Crystal record: InGa4AlN6 (P3m1)

The starting structure is that of GaN (P6_3mc), with 1/6 of the Ga replaced by In and 1/6 of the Ga replaced by Al in one ordered arrangement.

Method
Structure relaxed by PBE in the program VASP. Also run on that structure: the hybrid HSE06@PBE (GPAW). Relaxed separately: the machine-learned potential MACE-MPA-0.

Computing times, on virtual CPUs of a shared server
Method | k-points | One run
PBE (VASP) | 10×10×2 | not given
mBJ (VASP) | 10×10×2 | not given
HSE06@PBE (GPAW) | 6×6×1 | 2 min on 4 CPUs
MACE-MPA-0 | n/a | under 1 s on 1 CPU
One run is the wall time to compute the 12-atom cell from scratch, at fixed geometry with those k-points, plus any analysis of its bands, orbitals and charges, which differs between methods.

Structure
The crystal is trigonal (P3m1). Its primitive cell in extended XYZ format, in Å:
12
Lattice="1.6286 -2.8209 0 1.6286 2.8209 0 0 0 16.003" pbc="T T T"
N 1.629 0.94 4.476
N 1.629 -0.94 1.896
N 1.629 0.94 10.058
N 1.629 -0.94 7.599
N 1.629 0.94 15.288
N 1.629 -0.94 12.678
Al 1.629 0.94 8.157
Ga 1.629 0.94 2.531
Ga 1.629 -0.94 10.707
Ga 1.629 0.94 13.315
Ga 1.629 -0.94 15.926
In 1.629 -0.94 5.388

Properties
Property | Method and value
Band gap (eV) | PBE gives 0.92, HSE06@PBE gives 2.02
Formation energy (eV/atom) | PBE gives −0.478, MACE-MPA-0 gives −0.550
Volume per atom (Å³) | PBE gives 12.25, MACE-MPA-0 gives 12.17
Bulk modulus (GPa) | MACE-MPA-0 gives 155
Harmonic-mean electron mass (m_e) | PBE gives 0.146
Harmonic-mean hole mass (m_e) | PBE gives 0.57

In PBE the gap is direct; the valence edge is mainly N p; the conduction edge is mainly N s and Ga s. The tight-binding model GFN1-xTB disagrees on the bulk modulus, giving 94 GPa. mBJ in the program VASP disagrees on the harmonic-mean hole mass, giving 0.82 m_e.

Stability
At 0 K, MACE-MPA-0 finds no imaginary vibration in a supercell of 48 atoms.